Relaxed structures: CuOsO3

In CuOsO3, one Cu atom in 8 was replaced by Ag or Au. All runs used one cell of 40 atoms, in which the atoms and the lattice relaxed.

CuOsO3 (R-3c), relaxed in PBE (Quantum ESPRESSO):
{"group": "R-3c", "cell": {"a": 5.165, "c": 13.702}, "sites": [["Cu", "6a", 0, 0, 0.25], ["O", "18e", 0, 0.3747, 0.75], ["Os", "6b", 0, 0, 0]]}

Ag substituting for Cu in CuOsO3 (R-3c), 1 in 8, relaxed in PBE (Quantum ESPRESSO):
{"group": "R32", "cell": {"a": 10.395, "c": 13.69}, "sites": [["Ag", "3b", 0, 0, 0.5], ["Cu", "3a", 0, 0, 0], ["Cu", "9d", 0, 0.4994, 0], ["Cu", "9e", 0, 0.4995, 0.5], ["O", "9d", 0, 0.3114, 0], ["O", "9d", 0, 0.8123, 0], ["O", "9e", 0, 0.2086, 0.5], ["O", "9e", 0, 0.686, 0.5], ["O", "18f", 0.0188, 0.1626, 0.1674], ["O", "18f", 0.021, 0.8529, 0.6649], ["Os", "6c", 0, 0, 0.2519], ["Os", "18f", 0.0038, 0.5015, 0.7508]]}

Au substituting for Cu in CuOsO3 (R-3c), 1 in 8, relaxed in PBE (Quantum ESPRESSO):
{"group": "R32", "cell": {"a": 10.384, "c": 13.762}, "sites": [["Au", "3b", 0, 0, 0.5], ["Cu", "3a", 0, 0, 0], ["Cu", "9d", 0, 0.4992, 0], ["Cu", "9e", 0, 0.5, 0.5], ["O", "9d", 0, 0.3116, 0], ["O", "9d", 0, 0.8128, 0], ["O", "9e", 0, 0.2057, 0.5], ["O", "9e", 0, 0.6868, 0.5], ["O", "18f", 0.0193, 0.1636, 0.1667], ["O", "18f", 0.0222, 0.8521, 0.6681], ["Os", "6c", 0, 0, 0.2505], ["Os", "18f", 0.0037, 0.502, 0.7498]]}
